Relaxed structures: La2Pd4GaAl3

One point defect at a time was put into La2Pd4GaAl3: Al vacancy (4-fold site); Pd vacancy (site 1 of 3); H interstitial. The perfect cell has 30 atoms. Its lattice was held, and the atoms relaxed.

La2Pd4GaAl3 (C222), relaxed in r2SCAN:
{"group": "C222", "cell": {"a": 6.051, "b": 6.578, "c": 9.895}, "sites": [["Al", "2d", 0, 0, 0.5], ["Al", "4k", 0.25, 0.25, 0.8814], ["Ga", "2c", 0, 0.5, 0.5], ["La", "4k", 0.25, 0.25, 0.2501], ["Pd", "2a", 0, 0, 0], ["Pd", "2b", 0, 0.5, 0], ["Pd", "4k", 0.25, 0.25, 0.628]]}

La2Pd4GaAl3 (C222), relaxed in PBEsol:
{"group": "C222", "cell": {"a": 5.997, "b": 6.519, "c": 9.83}, "sites": [["Al", "2d", 0, 0, 0.5], ["Al", "4k", 0.25, 0.25, 0.8795], ["Ga", "2c", 0, 0.5, 0.5], ["La", "4k", 0.25, 0.25, 0.2497], ["Pd", "2a", 0, 0, 0], ["Pd", "2b", 0, 0.5, 0], ["Pd", "4k", 0.25, 0.25, 0.6273]]}

A neutral Al vacancy (4-fold site) in La2Pd4GaAl3 (C222), 30-atom cell, relaxed in r2SCAN:
{"group": "C222", "cell": {"a": 6.578, "b": 18.153, "c": 9.895}, "sites": [["Al", "4h", 0, 0.3322, 0.5], ["Al", "4k", 0.25, 0.25, 0.8836], ["Al", "8l", 0.2486, 0.4176, 0.1209], ["Ga", "2c", 0, 0.5, 0.5], ["Ga", "4h", 0, 0.1695, 0.5], ["La", "4k", 0.25, 0.25, 0.2473], ["La", "8l", 0.2417, 0.0817, 0.7423], ["Pd", "2a", 0, 0, 0], ["Pd", "2b", 0, 0.5, 0], ["Pd", "4g", 0, 0.1652, 0], ["Pd", "4g", 0, 0.3345, 0], ["Pd", "4k", 0.25, 0.25, 0.6307], ["Pd", "8l", 0.2462, 0.0848, 0.377]]}

A neutral Al vacancy (4-fold site) in La2Pd4GaAl3 (C222), 30-atom cell, relaxed in PBEsol:
{"group": "C222", "cell": {"a": 6.519, "b": 17.99, "c": 9.83}, "sites": [["Al", "4h", 0, 0.3341, 0.5], ["Al", "4k", 0.25, 0.25, 0.8817], ["Al", "8l", 0.2477, 0.4173, 0.1241], ["Ga", "2c", 0, 0.5, 0.5], ["Ga", "4h", 0, 0.1696, 0.5], ["La", "4k", 0.25, 0.25, 0.2482], ["La", "8l", 0.2411, 0.082, 0.744], ["Pd", "2a", 0, 0, 0], ["Pd", "2b", 0, 0.5, 0], ["Pd", "4g", 0, 0.1649, 0], ["Pd", "4g", 0, 0.3343, 0], ["Pd", "4k", 0.25, 0.25, 0.6293], ["Pd", "8l", 0.2401, 0.0822, 0.3798]]}

A neutral Pd vacancy (site 1 of 3) in La2Pd4GaAl3 (C222), 30-atom cell, relaxed in r2SCAN:
{"group": "C222", "cell": {"a": 6.578, "b": 18.153, "c": 9.895}, "sites": [["Al", "2d", 0, 0, 0.5], ["Al", "4h", 0, 0.3363, 0.5], ["Al", "4k", 0.25, 0.25, 0.8767], ["Al", "8l", 0.2221, 0.0787, 0.1003], ["Ga", "2c", 0, 0.5, 0.5], ["Ga", "4h", 0, 0.1642, 0.5], ["La", "4k", 0.25, 0.25, 0.247], ["La", "8l", 0.2414, 0.4174, 0.7499], ["Pd", "2b", 0, 0.5, 0], ["Pd", "4g", 0, 0.1752, 0], ["Pd", "4g", 0, 0.3384, 0], ["Pd", "4k", 0.25, 0.25, 0.624], ["Pd", "8l", 0.2459, 0.0817, 0.3619]]}

A neutral Pd vacancy (site 1 of 3) in La2Pd4GaAl3 (C222), 30-atom cell, relaxed in PBEsol:
{"group": "C222", "cell": {"a": 6.519, "b": 17.99, "c": 9.83}, "sites": [["Al", "2d", 0, 0, 0.5], ["Al", "4h", 0, 0.3368, 0.5], ["Al", "4k", 0.25, 0.25, 0.8733], ["Al", "8l", 0.214, 0.0769, 0.0988], ["Ga", "2c", 0, 0.5, 0.5], ["Ga", "4h", 0, 0.1634, 0.5], ["La", "4k", 0.25, 0.25, 0.2458], ["La", "8l", 0.2386, 0.4174, 0.7502], ["Pd", "2b", 0, 0.5, 0], ["Pd", "4g", 0, 0.1768, 0], ["Pd", "4g", 0, 0.3393, 0], ["Pd", "4k", 0.25, 0.25, 0.6216], ["Pd", "8l", 0.2461, 0.0815, 0.3606]]}

A neutral H interstitial in La2Pd4GaAl3 (C222), 30-atom cell, relaxed in r2SCAN:
31
Lattice="4.6512 -4.6512 0 -8.7435 -4.0923 0 0 0 -9.8947" pbc="T T T"
Pd -6.433 -6.356 -9.882
Pd 0.228 -4.478 -9.871
Pd -4.261 -4.312 -9.861
Pd -2.188 -2.112 -9.888
Pd 0.025 -0.049 -9.883
Al 2.456 -4.522 -8.715
Al -2.02 -4.341 -8.693
Al -6.497 -4.138 -8.651
H -1.922 -6.94 -8.179
La -4.172 -6.486 -7.395
La 0.105 -2.223 -7.407
La -4.344 -2.035 -7.396
Pd 2.423 -4.547 -6.211
Pd -2.024 -4.325 -6.172
Pd -6.509 -4.223 -6.117
Ga -1.954 -6.588 -4.929
Al 4.627 -4.659 -4.925
Al 0.199 -4.468 -4.925
Al -4.259 -4.273 -4.918
Ga 2.304 -2.356 -4.907
Ga -2.13 -2.113 -4.911
Pd -4.209 -6.518 -3.686
Pd 0.083 -2.245 -3.652
Pd -4.371 -2.051 -3.674
La 2.397 -4.571 -2.431
La -2.053 -4.415 -2.428
La -6.535 -4.175 -2.444
Al -4.193 -6.542 -1.177
Al 0.067 -2.261 -1.152
Al -4.424 -2.071 -1.163
Pd -1.993 -6.553 -0.001

A neutral H interstitial in La2Pd4GaAl3 (C222), 30-atom cell, relaxed in PBEsol:
31
Lattice="4.6098 -4.6098 0 -8.6654 -4.0556 0 0 0 -9.8303" pbc="T T T"
Pd -6.371 -6.312 -9.813
Pd 0.199 -4.422 -9.814
Pd -4.234 -4.26 -9.793
Pd -2.139 -2.13 -9.816
Pd 0.018 -0.039 -9.821
Al 2.416 -4.502 -8.656
Al -2.011 -4.342 -8.598
Al -6.451 -4.106 -8.575
H -1.922 -6.75 -8.099
La -4.163 -6.439 -7.351
La 0.097 -2.212 -7.361
La -4.297 -2.028 -7.352
Pd 2.397 -4.517 -6.174
Pd -2.012 -4.292 -6.112
Pd -6.46 -4.194 -6.083
Ga -1.934 -6.541 -4.913
Al 4.584 -4.614 -4.894
Al 0.202 -4.43 -4.893
Al -4.231 -4.239 -4.887
Ga 2.292 -2.342 -4.873
Ga -2.111 -2.094 -4.876
Pd -4.157 -6.457 -3.662
Pd -4.33 -2.031 -3.655
Pd 0.089 -2.22 -3.643
La 2.387 -4.527 -2.414
La -2.027 -4.374 -2.413
La -6.469 -4.129 -2.424
Al -4.152 -6.473 -1.179
Al 0.08 -2.229 -1.176
Al -4.358 -2.041 -1.171
Pd -1.954 -6.524 -0.006
